Relaxed structures: NpAl2

One point defect at a time was put into NpAl2: Np-on-Al antisite; Np vacancy; N interstitial. The perfect cell has 24 atoms. In each cell the atoms and the lattice relaxed.

NpAl2 (Fd-3m), spin-polarized, relaxed in LDA:
{"group": "Fd-3m", "origin": 2, "cell": {"a": 7.566}, "sites": [["Al", "16d", 0, 0, 0.5], ["Np", "8a", 0.125, 0.125, 0.125]]}

A neutral Np-on-Al antisite in NpAl2 (Fd-3m), 24-atom cell, spin-polarized, relaxed in PBEsol:
{"group": "R-3m", "cell": {"a": 10.492, "c": 13.86}, "sites": [["Al", "9e", 0, 0.5, 0], ["Al", "18g", 0, 0.2541, 0.5], ["Al", "18h", 0.0818, 0.1637, 0.1819], ["Np", "3a", 0, 0, 0], ["Np", "6c", 0, 0, 0.3803], ["Np", "18h", 0.0365, 0.5183, 0.6458]]}

A neutral Np-on-Al antisite in NpAl2 (Fd-3m), 24-atom cell, spin-polarized, relaxed in LDA (doubtful):
{"group": "R-3m", "cell": {"a": 10.345, "c": 13.695}, "sites": [["Al", "9e", 0, 0.5, 0], ["Al", "18g", 0, 0.2566, 0.5], ["Al", "18h", 0.0815, 0.1631, 0.1834], ["Np", "3a", 0, 0, 0], ["Np", "6c", 0, 0, 0.3836], ["Np", "18h", 0.0417, 0.5208, 0.6469]]}

A neutral Np vacancy in NpAl2 (Fd-3m), 24-atom cell, spin-polarized, relaxed in PBEsol:
{"group": "P-43m", "cell": {"a": 7.643}, "sites": [["Al", "4e", 0.1251, 0.1251, 0.1251], ["Al", "12i", 0.124, 0.3752, 0.3752], ["Np", "3d", 0, 0, 0.5], ["Np", "4e", 0.2488, 0.2488, 0.7512]]}

A neutral Np vacancy in NpAl2 (Fd-3m), 24-atom cell, spin-polarized, relaxed in LDA:
{"group": "P-43m", "cell": {"a": 7.558}, "sites": [["Al", "4e", 0.1252, 0.1252, 0.1252], ["Al", "12i", 0.1247, 0.3756, 0.3756], ["Np", "3d", 0, 0, 0.5], ["Np", "4e", 0.2472, 0.2472, 0.7528]]}

A neutral Np vacancy in NpAl2 (Fd-3m), 24-atom cell, spin-polarized, relaxed in r2SCAN:
{"group": "P-43m", "cell": {"a": 7.823}, "sites": [["Al", "4e", 0.1247, 0.1247, 0.1247], ["Al", "12i", 0.1223, 0.3738, 0.3738], ["Np", "3d", 0, 0, 0.5], ["Np", "4e", 0.26, 0.26, 0.74]]}

A neutral N interstitial in NpAl2 (Fd-3m), 24-atom cell, spin-polarized, relaxed in PBEsol:
25
Lattice="-7.6308 -0.1734 -0.129 0.1288 -0.1736 7.6308 0.1727 7.697 -0.1725" pbc="T T T"
Al -6.68 0.817 0.787
Al -4.743 2.808 0.802
Al -2.836 4.76 0.837
Al -0.841 6.722 0.774
Np -5.778 5.834 1.837
Np -2.047 2.043 1.966
Al -6.569 2.716 2.628
Al -0.791 4.738 2.635
Al -4.729 0.817 2.739
Al -2.685 6.605 2.685
Np -7.234 7.238 3.293
Np -3.425 3.502 3.542
Al -0.731 2.526 4.55
Al -6.447 4.565 4.481
Al -4.586 6.549 4.531
Al -2.817 0.775 4.684
N -1.666 3.859 5.485
Np -5.778 1.87 5.737
Np -1.993 5.869 5.811
Al -6.497 6.432 6.375
Al -4.649 4.587 6.526
Al -0.865 0.775 6.635
Al -2.759 2.66 6.577
Np -7.354 3.328 7.114
Np -3.366 7.288 7.184

A neutral N interstitial in NpAl2 (Fd-3m), 24-atom cell, spin-polarized, relaxed in LDA (doubtful):
25
Lattice="-7.5443 -0.186 -0.1403 0.1401 -0.1862 7.5443 0.1851 7.6231 -0.1849" pbc="T T T"
Al -0.818 6.653 0.75
Al -6.615 0.803 0.772
Al -4.688 2.786 0.785
Al -2.789 4.705 0.812
Np -5.72 5.804 1.817
Np -2.062 2.051 1.981
Al -6.487 2.676 2.584
Al -0.764 4.684 2.582
Al -2.638 6.533 2.635
Al -4.675 0.803 2.712
Np -7.101 7.122 3.198
Np -3.33 3.417 3.445
Al -6.345 4.498 4.405
Al -0.708 2.467 4.489
Al -4.513 6.467 4.459
Al -2.785 0.757 4.626
N -1.628 3.795 5.41
Np -5.744 1.865 5.703
Np -1.944 5.802 5.725
Al -6.398 6.347 6.279
Al -4.575 4.519 6.431
Al -2.715 2.613 6.496
Al -0.845 0.757 6.567
Np -7.208 3.231 6.972
Np -3.298 7.183 7.079
